La2AgSi (Fm-3m)

The starting structure is a calculated one from the Alexandria database (agm002187044).

Method
Our DFT code relaxed the cell in r2SCAN, with our DFT code's soft PAW datasets, plane waves to 500 eV, Gaussian smearing of 0.1 eV. A copy was also relaxed with PBEsol (our DFT code).

Computing times, on virtual CPUs of a shared AMD EPYC server
Method | k-points | One run
r2SCAN (our DFT code) | 8×8×8 | 23 s on 1 CPU
PBEsol (our DFT code) | 8×8×8 | 17 s on 1 CPU
MS0 (VASP) | 8×8×8 | not given
r2SCAN+D3(BJ) (VASP) | 8×8×8 | not given
HSE06 (our DFT code) | 7×7×7 | 31 s on 4 CPUs
One run is the wall time to compute the 4-atom cell from scratch, at fixed geometry with those k-points, plus any analysis of its bands, orbitals and charges, which differs between methods.

The plasma energy is the unscreened one, from the bands' slopes on the Fermi surface, which was sampled on a fine grid of its own, and not on the k-mesh. It is not the plasmon's energy, which is shifted by transitions between bands. Among metals that have been measured, Drude fits to optical data mostly come within 10% of such values for simple and noble metals. They are up to about 40% lower for transition metals and their compounds, and lower still for strongly correlated ones. The product ρλ of resistivity and mean free path follows from the Fermi surface alone, which was sampled on a fine grid of its own, and not on the k-mesh. It assumes one mean free path λ for all electrons, and gives neither ρ nor λ by itself. The smaller it is, the less resistivity a thin film's or wire's surfaces add. As a guide to real films it is rough: among metals that have been measured, fits to resistivity against thickness match it for some, and are larger for most, at times tenfold.

Structure
The crystal is cubic (Fm-3m). Its primitive cell in extended XYZ format, in Å:
4
Lattice="0 3.7644 3.7644 3.7644 0 3.7644 3.7644 3.7644 0" pbc="T T T"
Si 3.764 3.764 3.764
Ag 0 0 0
La 1.882 1.882 1.882
La 5.647 5.647 5.647

Properties
Property | r2SCAN | PBEsol
Formation energy (eV/atom) | −0.470 | −0.430
Volume per atom (Å³) | 26.67 | 25.40
Drude plasma energy (mean over directions), in eV | 2.89 | 3.04
Resistivity times mean free path, ρλ (mean over directions), in 10⁻¹⁶ Ω m² | 21.2 | 18.4

It has no band gap in r2SCAN, and the states at the Fermi level are mainly La d. It has none in HSE06 either.

Stability
At 0 K, PBEsol finds an imaginary vibration in a supercell of 32 atoms, which may only come from too few k-points, though optB88-vdW in the program VASP finds no imaginary vibration at the zone centre.